Relaxed structures: K2LiScI2Br4

Biaxial strain was applied to K2LiScI2Br4 in the (110) plane. Positive strain is tensile. Indices refer to the conventional cell of the ordered crystal (I4/m). The atoms and the rest of the lattice relaxed, so that the only stress is the imposed one.

K2LiScI2Br4 (I4/m), relaxed in r2SCAN+rVV10:
{"group": "I4/m", "cell": {"a": 7.274, "c": 11.778}, "sites": [["Br", "8h", 0.1796, 0.6865, 0.5], ["I", "4e", 0, 0, 0.2529], ["K", "4d", 0, 0.5, 0.25], ["Li", "2a", 0, 0, 0], ["Sc", "2b", 0, 0, 0.5]]}

K2LiScI2Br4 (I4/m), -1.5% biaxial strain in the (110) plane, relaxed in r2SCAN:
{"group": "C2/m", "cell": {"a": 10.241, "b": 11.724, "c": 7.345, "beta": 134.15}, "sites": [["Br", "4i", 0.1816, 0.5, 0.8676], ["Br", "4i", 0.1927, 0, 0.5157], ["I", "4g", 0, 0.2521, 0], ["K", "4h", 0, 0.2515, 0.5], ["Li", "2a", 0, 0, 0], ["Sc", "2b", 0, 0.5, 0]]}

K2LiScI2Br4 (I4/m), -1.5% biaxial strain in the (110) plane, relaxed in PBEsol:
{"group": "C2/m", "cell": {"a": 10.113, "b": 11.53, "c": 7.248, "beta": 134.15}, "sites": [["Br", "4i", 0.1817, 0.5, 0.8662], ["Br", "4i", 0.1912, 0, 0.5134], ["I", "4g", 0, 0.2509, 0], ["K", "4h", 0, 0.2513, 0.5], ["Li", "2a", 0, 0, 0], ["Sc", "2b", 0, 0.5, 0]]}

K2LiScI2Br4 (I4/m), -1.5% biaxial strain in the (110) plane, relaxed in r2SCAN+rVV10:
{"group": "C2/m", "cell": {"a": 10.132, "b": 11.603, "c": 7.263, "beta": 134.18}, "sites": [["Br", "4i", 0.1814, 0.5, 0.8646], ["Br", "4i", 0.1895, 0, 0.5119], ["I", "4g", 0, 0.251, 0], ["K", "4h", 0, 0.2514, 0.5], ["Li", "2a", 0, 0, 0], ["Sc", "2b", 0, 0.5, 0]]}

K2LiScI2Br4 (I4/m), -0.75% biaxial strain in the (110) plane, relaxed in r2SCAN:
{"group": "C2/m", "cell": {"a": 10.319, "b": 11.813, "c": 7.347, "beta": 134.59}, "sites": [["Br", "4i", 0.1807, 0.5, 0.8685], ["Br", "4i", 0.191, 0, 0.5126], ["I", "4g", 0, 0.2531, 0], ["K", "4h", 0, 0.2507, 0.5], ["Li", "2a", 0, 0, 0], ["Sc", "2b", 0, 0.5, 0]]}

K2LiScI2Br4 (I4/m), -0.75% biaxial strain in the (110) plane, relaxed in PBEsol:
{"group": "C2/m", "cell": {"a": 10.19, "b": 11.618, "c": 7.253, "beta": 134.59}, "sites": [["Br", "4i", 0.181, 0.5, 0.8673], ["Br", "4i", 0.1895, 0, 0.5106], ["I", "4g", 0, 0.2518, 0], ["K", "4h", 0, 0.2506, 0.5], ["Li", "2a", 0, 0, 0], ["Sc", "2b", 0, 0.5, 0]]}

K2LiScI2Br4 (I4/m), -0.75% biaxial strain in the (110) plane, relaxed in r2SCAN+rVV10:
{"group": "C2/m", "cell": {"a": 10.209, "b": 11.691, "c": 7.267, "beta": 134.6}, "sites": [["Br", "4i", 0.1805, 0.5, 0.8652], ["Br", "4i", 0.1879, 0, 0.5094], ["I", "4g", 0, 0.252, 0], ["K", "4h", 0, 0.2507, 0.5], ["Li", "2a", 0, 0, 0], ["Sc", "2b", 0, 0.5, 0]]}

K2LiScI2Br4 (I4/m), +0.75% biaxial strain in the (110) plane, relaxed in r2SCAN:
{"group": "C2/m", "cell": {"a": 10.333, "b": 11.991, "c": 7.357, "beta": 134.61}, "sites": [["Br", "4i", 0.1811, 0.5, 0.8692], ["Br", "4i", 0.1913, 0, 0.5127], ["I", "4g", 0, 0.2553, 0], ["K", "4h", 0, 0.2508, 0.5], ["Li", "2a", 0, 0, 0], ["Sc", "2b", 0, 0.5, 0]]}

K2LiScI2Br4 (I4/m), +0.75% biaxial strain in the (110) plane, relaxed in PBEsol:
{"group": "C2/m", "cell": {"a": 10.206, "b": 11.793, "c": 7.265, "beta": 134.61}, "sites": [["Br", "4i", 0.1812, 0.5, 0.8679], ["Br", "4i", 0.1899, 0, 0.5109], ["I", "4g", 0, 0.2539, 0], ["K", "4h", 0, 0.2506, 0.5], ["Li", "2a", 0, 0, 0], ["Sc", "2b", 0, 0.5, 0]]}

K2LiScI2Br4 (I4/m), +0.75% biaxial strain in the (110) plane, relaxed in r2SCAN+rVV10:
{"group": "C2/m", "cell": {"a": 10.227, "b": 11.868, "c": 7.279, "beta": 134.61}, "sites": [["Br", "4i", 0.1806, 0.5, 0.8658], ["Br", "4i", 0.1882, 0, 0.5096], ["I", "4g", 0, 0.2539, 0], ["K", "4h", 0, 0.2507, 0.5], ["Li", "2a", 0, 0, 0], ["Sc", "2b", 0, 0.5, 0]]}

K2LiScI2Br4 (I4/m), +1.5% biaxial strain in the (110) plane, relaxed in r2SCAN:
{"group": "C2/m", "cell": {"a": 10.274, "b": 12.081, "c": 7.364, "beta": 134.23}, "sites": [["Br", "4i", 0.1774, 0.5, 0.4843], ["Br", "4i", 0.1867, 0, 0.8691], ["I", "4g", 0, 0.2564, 0], ["K", "4h", 0, 0.2483, 0.5], ["Li", "2a", 0, 0, 0], ["Sc", "2b", 0, 0.5, 0]]}

K2LiScI2Br4 (I4/m), +1.5% biaxial strain in the (110) plane, relaxed in PBEsol:
{"group": "C2/m", "cell": {"a": 10.15, "b": 11.881, "c": 7.272, "beta": 134.23}, "sites": [["Br", "4i", 0.1822, 0.5, 0.8676], ["Br", "4i", 0.1917, 0, 0.5138], ["I", "4g", 0, 0.255, 0], ["K", "4h", 0, 0.2513, 0.5], ["Li", "2a", 0, 0, 0], ["Sc", "2b", 0, 0.5, 0]]}

K2LiScI2Br4 (I4/m), +1.5% biaxial strain in the (110) plane, relaxed in r2SCAN+rVV10:
{"group": "C2/m", "cell": {"a": 10.172, "b": 11.956, "c": 7.287, "beta": 134.24}, "sites": [["Br", "4i", 0.1816, 0.5, 0.8655], ["Br", "4i", 0.1899, 0, 0.5124], ["I", "4g", 0, 0.255, 0], ["K", "4h", 0, 0.2514, 0.5], ["Li", "2a", 0, 0, 0], ["Sc", "2b", 0, 0.5, 0]]}

K2LiScI2Br4 (I4/m), +1.5% biaxial strain in the (110) plane, other dimensions held, relaxed in r2SCAN:
{"group": "C2/m", "cell": {"a": 10.397, "b": 12.081, "c": 7.407, "beta": 134.57}, "sites": [["Br", "4i", 0.1784, 0.5, 0.485], ["Br", "4i", 0.1898, 0, 0.8711], ["I", "4g", 0, 0.2562, 0], ["K", "4h", 0, 0.249, 0.5], ["Li", "2a", 0, 0, 0], ["Sc", "2b", 0, 0.5, 0]]}

K2LiScI2Br4 (I4/m), +1.5% biaxial strain in the (110) plane, other dimensions held, relaxed in PBEsol:
{"group": "C2/m", "cell": {"a": 10.267, "b": 11.881, "c": 7.315, "beta": 134.57}, "sites": [["Br", "4i", 0.1789, 0.5, 0.4869], ["Br", "4i", 0.1884, 0, 0.87], ["I", "4g", 0, 0.2549, 0], ["K", "4h", 0, 0.2493, 0.5], ["Li", "2a", 0, 0, 0], ["Sc", "2b", 0, 0.5, 0]]}

K2LiScI2Br4 (I4/m), +1.5% biaxial strain in the (110) plane, other dimensions held, relaxed in r2SCAN+rVV10:
{"group": "C2/m", "cell": {"a": 10.286, "b": 11.956, "c": 7.328, "beta": 134.57}, "sites": [["Br", "4i", 0.1783, 0.5, 0.4882], ["Br", "4i", 0.1866, 0, 0.8674], ["I", "4g", 0, 0.2548, 0], ["K", "4h", 0, 0.2492, 0.5], ["Li", "2a", 0, 0, 0], ["Sc", "2b", 0, 0.5, 0]]}
